Relaxed structures: SnSi6C7

Biaxial strain was applied to SnSi6C7 in the (0001) plane. Positive strain is tensile. Indices refer to the conventional cell of the ordered crystal (R3m). The atoms and the rest of the lattice relaxed, so that the only stress is the imposed one.

SnSi6C7 (R3m), -2% biaxial strain in the (0001) plane, relaxed in r2SCAN (VASP):
{"group": "R3m", "cell": {"a": 3.086, "c": 54.535}, "sites": [["C", "3a", 0, 0, 0.0325], ["C", "3a", 0, 0, 0.2274], ["C", "3a", 0, 0, 0.3198], ["C", "3a", 0, 0, 0.469], ["C", "3a", 0, 0, 0.6071], ["C", "3a", 0, 0, 0.7443], ["C", "3a", 0, 0, 0.848], ["Si", "3a", 0, 0, 0.193], ["Si", "3a", 0, 0, 0.2853], ["Si", "3a", 0, 0, 0.5725], ["Si", "3a", 0, 0, 0.7108], ["Si", "3a", 0, 0, 0.8135], ["Si", "3a", 0, 0, 0.998], ["Sn", "3a", 0, 0, 0.4288]]}

SnSi6C7 (R3m), -2% biaxial strain in the (0001) plane, relaxed in PBEsol (VASP):
{"group": "R3m", "cell": {"a": 3.086, "c": 54.563}, "sites": [["C", "3a", 0, 0, 0.152], ["C", "3a", 0, 0, 0.2556], ["C", "3a", 0, 0, 0.393], ["C", "3a", 0, 0, 0.5311], ["C", "3a", 0, 0, 0.6802], ["C", "3a", 0, 0, 0.7726], ["C", "3a", 0, 0, 0.9674], ["Si", "3a", 0, 0, 0.0019], ["Si", "3a", 0, 0, 0.1866], ["Si", "3a", 0, 0, 0.2892], ["Si", "3a", 0, 0, 0.4276], ["Si", "3a", 0, 0, 0.7147], ["Si", "3a", 0, 0, 0.8071], ["Sn", "3a", 0, 0, 0.5711]]}

SnSi6C7 (R3m), -1% biaxial strain in the (0001) plane, relaxed in r2SCAN (VASP):
{"group": "R3m", "cell": {"a": 3.117, "c": 54.416}, "sites": [["C", "3a", 0, 0, 0.0327], ["C", "3a", 0, 0, 0.2275], ["C", "3a", 0, 0, 0.3199], ["C", "3a", 0, 0, 0.469], ["C", "3a", 0, 0, 0.6071], ["C", "3a", 0, 0, 0.7445], ["C", "3a", 0, 0, 0.848], ["Si", "3a", 0, 0, 0.1929], ["Si", "3a", 0, 0, 0.2853], ["Si", "3a", 0, 0, 0.5724], ["Si", "3a", 0, 0, 0.7108], ["Si", "3a", 0, 0, 0.8134], ["Si", "3a", 0, 0, 0.998], ["Sn", "3a", 0, 0, 0.4287]]}

SnSi6C7 (R3m), -1% biaxial strain in the (0001) plane, relaxed in PBEsol (VASP):
{"group": "R3m", "cell": {"a": 3.117, "c": 54.425}, "sites": [["C", "3a", 0, 0, 0.0327], ["C", "3a", 0, 0, 0.2275], ["C", "3a", 0, 0, 0.3199], ["C", "3a", 0, 0, 0.4689], ["C", "3a", 0, 0, 0.6071], ["C", "3a", 0, 0, 0.7446], ["C", "3a", 0, 0, 0.848], ["Si", "3a", 0, 0, 0.1928], ["Si", "3a", 0, 0, 0.2852], ["Si", "3a", 0, 0, 0.5724], ["Si", "3a", 0, 0, 0.7108], ["Si", "3a", 0, 0, 0.8133], ["Si", "3a", 0, 0, 0.998], ["Sn", "3a", 0, 0, 0.4288]]}

SnSi6C7 (R3m), +2% biaxial strain in the (0001) plane, other dimensions held, relaxed in r2SCAN (VASP):
{"group": "R3m", "cell": {"a": 3.212, "c": 54.301}, "sites": [["C", "3a", 0, 0, 0.152], ["C", "3a", 0, 0, 0.2551], ["C", "3a", 0, 0, 0.3927], ["C", "3a", 0, 0, 0.531], ["C", "3a", 0, 0, 0.6799], ["C", "3a", 0, 0, 0.7725], ["C", "3a", 0, 0, 0.9671], ["Si", "3a", 0, 0, 0.002], ["Si", "3a", 0, 0, 0.1869], ["Si", "3a", 0, 0, 0.2892], ["Si", "3a", 0, 0, 0.4277], ["Si", "3a", 0, 0, 0.7148], ["Si", "3a", 0, 0, 0.8073], ["Sn", "3a", 0, 0, 0.5718]]}

SnSi6C7 (R3m), +2% biaxial strain in the (0001) plane, other dimensions held, relaxed in PBEsol (VASP):
{"group": "R3m", "cell": {"a": 3.212, "c": 54.292}, "sites": [["C", "3a", 0, 0, 0.152], ["C", "3a", 0, 0, 0.255], ["C", "3a", 0, 0, 0.3927], ["C", "3a", 0, 0, 0.5311], ["C", "3a", 0, 0, 0.6799], ["C", "3a", 0, 0, 0.7725], ["C", "3a", 0, 0, 0.967], ["Si", "3a", 0, 0, 0.002], ["Si", "3a", 0, 0, 0.187], ["Si", "3a", 0, 0, 0.2892], ["Si", "3a", 0, 0, 0.4278], ["Si", "3a", 0, 0, 0.7148], ["Si", "3a", 0, 0, 0.8074], ["Sn", "3a", 0, 0, 0.5717]]}
